Relaxed structures: TaNb2O6

Films of TaNb2O6 were cut with (001), (100) or (101) faces. Each has the bulk's composition, and bare surfaces. Indices refer to the conventional cell of the ordered crystal (P42/mnm). On the tetragonal axes of the simpler crystal in which Nb and Ta aren't told apart, (001) is of the type {001}, (100) is of the type {100} and (101) is of the type {301}. The in-plane lattice was held at the bulk's, and all atoms relaxed.

TaNb2O6 (P42/mnm), relaxed in PBEsol:
{"group": "P4_2/mnm", "cell": {"a": 4.918, "c": 8.731}, "sites": [["Nb", "4e", 0, 0, 0.3465], ["O", "4f", 0.2188, 0.7812, 0.5], ["O", "8j", 0.204, 0.796, 0.1644], ["Ta", "2a", 0, 0, 0]]}

The (001) surface of TaNb2O6 (P42/mnm), 8.7 Å film, relaxed in r2SCAN:
18
Lattice="4.9223 0 0 0 4.9223 0 0 0 20.2366" pbc="T T F"
O 3.852 1.071 6.479
O 1.071 3.852 6.479
Nb 2.461 2.461 6.808
Ta 0 0 7.682
O 1.359 1.359 7.985
O 3.563 3.563 7.985
O 3.956 0.966 9.319
O 0.966 3.956 9.319
Nb 2.461 2.461 9.38
Nb 0 0 10.857
O 1.495 1.495 10.918
O 3.427 3.427 10.918
O 3.821 1.102 12.251
O 1.102 3.821 12.251
Ta 2.461 2.461 12.555
Nb 0 0 13.428
O 1.39 1.39 13.758
O 3.532 3.532 13.758

The (001) surface of TaNb2O6 (P42/mnm), 8.7 Å film, relaxed in PBEsol:
18
Lattice="4.9178 0 0 0 4.9178 0 0 0 20.2366" pbc="T T F"
O 3.84 1.078 6.484
O 1.078 3.84 6.484
Nb 2.459 2.459 6.822
Ta 0 0 7.683
O 1.365 1.365 8.011
O 3.553 3.553 8.011
O 3.948 0.97 9.31
O 0.97 3.948 9.31
Nb 2.459 2.459 9.401
Nb 0 0 10.835
O 1.489 1.489 10.926
O 3.429 3.429 10.926
O 3.824 1.094 12.225
O 1.094 3.824 12.225
Ta 2.459 2.459 12.553
Nb 0 0 13.414
O 1.381 1.381 13.752
O 3.537 3.537 13.752

The (100) surface of TaNb2O6 (P42/mnm), 9.8 Å film, relaxed in r2SCAN:
36
Lattice="4.9223 0 0 0 8.8241 0 0 0 22.5289" pbc="T T F"
O 2.771 0 6.454
O 3.13 2.886 6.586
O 3.13 5.938 6.586
Ta 2.542 4.412 7.496
Nb 2.649 1.348 7.837
Nb 2.649 7.476 7.837
O 1.358 2.965 8.44
O 1.358 5.859 8.44
O 1.39 0 8.675
O 3.794 4.412 8.848
O 4.054 1.409 9.128
O 4.054 7.415 9.128
Nb 0.04 3.148 10.028
Nb 0.04 5.676 10.028
Ta 0.357 0 10.342
O 1.136 1.654 10.991
O 1.327 4.412 10.995
O 1.136 7.17 10.991
O 3.788 0 11.534
O 3.597 2.758 11.538
O 3.597 6.066 11.538
Ta 2.819 4.412 12.187
Nb 2.501 1.264 12.501
Nb 2.501 7.56 12.501
O 1.593 3.003 13.401
O 1.593 5.821 13.401
O 1.333 0 13.681
O 3.851 4.412 13.854
O 3.819 1.447 14.089
O 3.819 7.377 14.089
Nb 0.188 3.064 14.692
Nb 0.188 5.76 14.692
Ta 0.081 0 15.033
O 0.669 1.526 15.943
O 0.669 7.298 15.943
O 0.31 4.412 16.075

The (100) surface of TaNb2O6 (P42/mnm), 9.8 Å film, relaxed in PBEsol:
36
Lattice="4.9178 0 0 0 8.731 0 0 0 22.5289" pbc="T T F"
O 2.758 0 6.468
O 3.118 2.843 6.572
O 3.118 5.888 6.572
Ta 2.539 4.365 7.5
Nb 2.647 1.347 7.847
Nb 2.647 7.384 7.847
O 1.351 2.926 8.436
O 1.351 5.805 8.436
O 1.412 0 8.701
O 3.8 4.365 8.846
O 4.062 1.376 9.122
O 4.062 7.355 9.122
Nb 0.041 3.099 10.025
Nb 0.041 5.632 10.025
Ta 0.353 0 10.35
O 1.134 1.651 11.016
O 1.313 4.365 10.984
O 1.134 7.08 11.016
O 3.772 0 11.545
O 3.593 2.714 11.513
O 3.593 6.017 11.513
Ta 2.812 4.365 12.179
Nb 2.5 1.266 12.504
Nb 2.5 7.465 12.504
O 1.604 2.99 13.407
O 1.604 5.741 13.407
O 1.342 0 13.683
O 3.871 4.365 13.828
O 3.81 1.439 14.093
O 3.81 7.292 14.093
Nb 0.189 3.018 14.682
Nb 0.189 5.713 14.682
Ta 0.08 0 15.029
O 0.659 1.522 15.957
O 0.659 7.209 15.957
O 0.299 4.365 16.061

The (101) surface of TaNb2O6 (P42/mnm), 8.6 Å film, relaxed in r2SCAN:
36
Lattice="10.1041 0 0 0 4.9223 0 0 0 20.4421" pbc="T T F"
O 1.488 3.009 6.247
O 6.54 4.375 6.247
O 8.726 1.105 6.671
O 3.674 1.356 6.671
Nb 4.954 0.029 7.145
Nb 10.006 2.432 7.145
Ta 7.558 0.057 7.854
Ta 2.506 2.404 7.854
O 4.227 3.536 8.122
O 9.279 3.847 8.122
O 0.995 1.165 8.24
O 6.047 1.296 8.24
O 1.884 3.712 9.268
O 6.936 3.672 9.268
O 8.454 1.121 9.46
O 3.402 1.34 9.46
Nb 5.249 2.511 9.729
Nb 0.197 4.873 9.729
Nb 2.606 0.05 10.714
Nb 7.658 2.412 10.714
O 9.505 3.582 10.982
O 4.453 3.801 10.982
O 0.919 1.211 11.174
O 5.971 1.251 11.174
O 6.86 3.627 12.202
O 1.808 3.757 12.202
O 3.628 1.075 12.32
O 8.68 1.386 12.32
Ta 0.298 2.519 12.589
Ta 5.35 4.865 12.589
Nb 2.901 2.49 13.297
Nb 7.953 4.893 13.297
O 9.233 3.566 13.771
O 4.181 3.817 13.771
O 6.367 0.548 14.196
O 1.315 1.913 14.196

The (101) surface of TaNb2O6 (P42/mnm), 8.6 Å film, relaxed in PBEsol:
36
Lattice="10.0207 0 0 0 4.9178 0 0 0 20.4421" pbc="T T F"
O 1.448 3.004 6.274
O 6.458 4.372 6.274
O 8.676 1.059 6.65
O 3.665 1.4 6.65
Nb 4.901 0.07 7.171
Nb 9.912 2.389 7.171
Ta 7.515 0.039 7.868
Ta 2.505 2.42 7.868
O 4.199 3.552 8.136
O 9.21 3.825 8.136
O 1.009 1.165 8.255
O 6.02 1.294 8.255
O 1.878 3.709 9.282
O 6.889 3.668 9.282
O 8.391 1.127 9.449
O 3.381 1.331 9.449
Nb 5.203 2.512 9.718
Nb 0.193 4.865 9.718
Nb 2.587 0.053 10.724
Nb 7.598 2.406 10.724
O 9.42 3.586 10.993
O 4.409 3.79 10.993
O 0.902 1.209 11.16
O 5.912 1.25 11.16
O 6.781 3.624 12.187
O 1.771 3.753 12.187
O 3.591 1.093 12.306
O 8.601 1.366 12.306
Ta 0.275 2.498 12.574
Ta 5.286 4.879 12.574
Nb 2.889 2.529 13.271
Nb 7.9 4.847 13.271
O 9.135 3.518 13.792
O 4.125 3.859 13.792
O 6.343 0.546 14.168
O 1.332 1.913 14.168
